Relaxed structures: Rb2MnFeC6N6

A uniaxial stress strained Rb2MnFeC6N6 along [111]. Positive strain is tensile. The atoms and the rest of the lattice relaxed, so that the only stress is the imposed one.

Rb2MnFeC6N6 (Fm-3m), spin-polarized, relaxed in PBEsol (our DFT code):
{"group": "Fm-3m", "cell": {"a": 9.892}, "sites": [["C", "24e", 0, 0, 0.3118], ["Fe", "4b", 0, 0, 0.5], ["Mn", "4a", 0, 0, 0], ["N", "24e", 0, 0, 0.1927], ["Rb", "8c", 0.25, 0.25, 0.25]]}

Rb2MnFeC6N6 (Fm-3m), spin-polarized, relaxed in r2SCAN (VASP):
{"group": "Fm-3m", "cell": {"a": 9.996}, "sites": [["C", "24e", 0, 0, 0.3116], ["Fe", "4b", 0, 0, 0.5], ["Mn", "4a", 0, 0, 0], ["N", "24e", 0, 0, 0.1941], ["Rb", "8c", 0.25, 0.25, 0.25]]}

Rb2MnFeC6N6 (Fm-3m), -1% uniaxial strain along [111], spin-polarized, relaxed in PBEsol (our DFT code):
{"group": "R-3m", "cell": {"a": 7.028, "c": 16.963}, "sites": [["C", "18h", 0.0828, 0.5414, 0.2296], ["Fe", "3b", 0, 0, 0.5], ["Mn", "3a", 0, 0, 0], ["N", "18h", 0.0772, 0.5386, 0.7313], ["Rb", "6c", 0, 0, 0.2486]]}

Rb2MnFeC6N6 (Fm-3m), -1% uniaxial strain along [111], spin-polarized, relaxed in r2SCAN (VASP) (doubtful: the cells may be in different spin or electronic states, so their differences needn't come from the stated change):
{"group": "R-3m", "cell": {"a": 7.106, "c": 17.14}, "sites": [["C", "18h", 0.0826, 0.5413, 0.2297], ["Fe", "3b", 0, 0, 0.5], ["Mn", "3a", 0, 0, 0], ["N", "18h", 0.0757, 0.5379, 0.7321], ["Rb", "6c", 0, 0, 0.248]]}

Rb2MnFeC6N6 (Fm-3m), -0.5% uniaxial strain along [111], spin-polarized, relaxed in PBEsol (our DFT code):
{"group": "R-3m", "cell": {"a": 7.012, "c": 17.048}, "sites": [["C", "18h", 0.0826, 0.5413, 0.2295], ["Fe", "3b", 0, 0, 0.5], ["Mn", "3a", 0, 0, 0], ["N", "18h", 0.0768, 0.5384, 0.7311], ["Rb", "6c", 0, 0, 0.2493]]}

Rb2MnFeC6N6 (Fm-3m), -0.5% uniaxial strain along [111], spin-polarized, relaxed in r2SCAN (VASP):
{"group": "R-3m", "cell": {"a": 7.084, "c": 17.227}, "sites": [["C", "18h", 0.0823, 0.5411, 0.2296], ["Fe", "3b", 0, 0, 0.5], ["Mn", "3a", 0, 0, 0], ["N", "18h", 0.075, 0.5375, 0.7315], ["Rb", "6c", 0, 0, 0.2494]]}

Rb2MnFeC6N6 (Fm-3m), +0.5% uniaxial strain along [111], spin-polarized, relaxed in PBEsol (our DFT code):
{"group": "R-3m", "cell": {"a": 6.978, "c": 17.22}, "sites": [["C", "18h", 0.0823, 0.5411, 0.2293], ["Fe", "3b", 0, 0, 0.5], ["Mn", "3a", 0, 0, 0], ["N", "18h", 0.076, 0.538, 0.7307], ["Rb", "6c", 0, 0, 0.2507]]}

Rb2MnFeC6N6 (Fm-3m), +0.5% uniaxial strain along [111], spin-polarized, relaxed in r2SCAN (VASP):
{"group": "R-3m", "cell": {"a": 7.05, "c": 17.4}, "sites": [["C", "18h", 0.0819, 0.541, 0.2294], ["Fe", "3b", 0, 0, 0.5], ["Mn", "3a", 0, 0, 0], ["N", "18h", 0.0742, 0.5371, 0.7312], ["Rb", "6c", 0, 0, 0.2507]]}

Rb2MnFeC6N6 (Fm-3m), +1% uniaxial strain along [111], spin-polarized, relaxed in PBEsol (our DFT code):
{"group": "R-3m", "cell": {"a": 6.961, "c": 17.305}, "sites": [["C", "18h", 0.0821, 0.5411, 0.2292], ["Fe", "3b", 0, 0, 0.5], ["Mn", "3a", 0, 0, 0], ["N", "18h", 0.0756, 0.5378, 0.7305], ["Rb", "6c", 0, 0, 0.2515]]}

Rb2MnFeC6N6 (Fm-3m), +1% uniaxial strain along [111], spin-polarized, relaxed in r2SCAN (VASP):
{"group": "R-3m", "cell": {"a": 7.034, "c": 17.486}, "sites": [["C", "18h", 0.0817, 0.5409, 0.2293], ["Fe", "3b", 0, 0, 0.5], ["Mn", "3a", 0, 0, 0], ["N", "18h", 0.0738, 0.5369, 0.731], ["Rb", "6c", 0, 0, 0.2513]]}

Rb2MnFeC6N6 (Fm-3m), +1% uniaxial strain along [111], other dimensions held, spin-polarized, relaxed in PBEsol (our DFT code):
{"group": "R-3m", "cell": {"a": 6.995, "c": 17.305}, "sites": [["C", "18h", 0.0821, 0.5411, 0.2293], ["Fe", "3b", 0, 0, 0.5], ["Mn", "3a", 0, 0, 0], ["N", "18h", 0.0756, 0.5378, 0.7307], ["Rb", "6c", 0, 0, 0.251]]}

Rb2MnFeC6N6 (Fm-3m), +1% uniaxial strain along [111], other dimensions held, spin-polarized, relaxed in r2SCAN (VASP):
{"group": "R-3m", "cell": {"a": 7.068, "c": 17.486}, "sites": [["C", "18h", 0.0818, 0.5409, 0.2294], ["Fe", "3b", 0, 0, 0.5], ["Mn", "3a", 0, 0, 0], ["N", "18h", 0.0737, 0.5369, 0.7312], ["Rb", "6c", 0, 0, 0.2509]]}
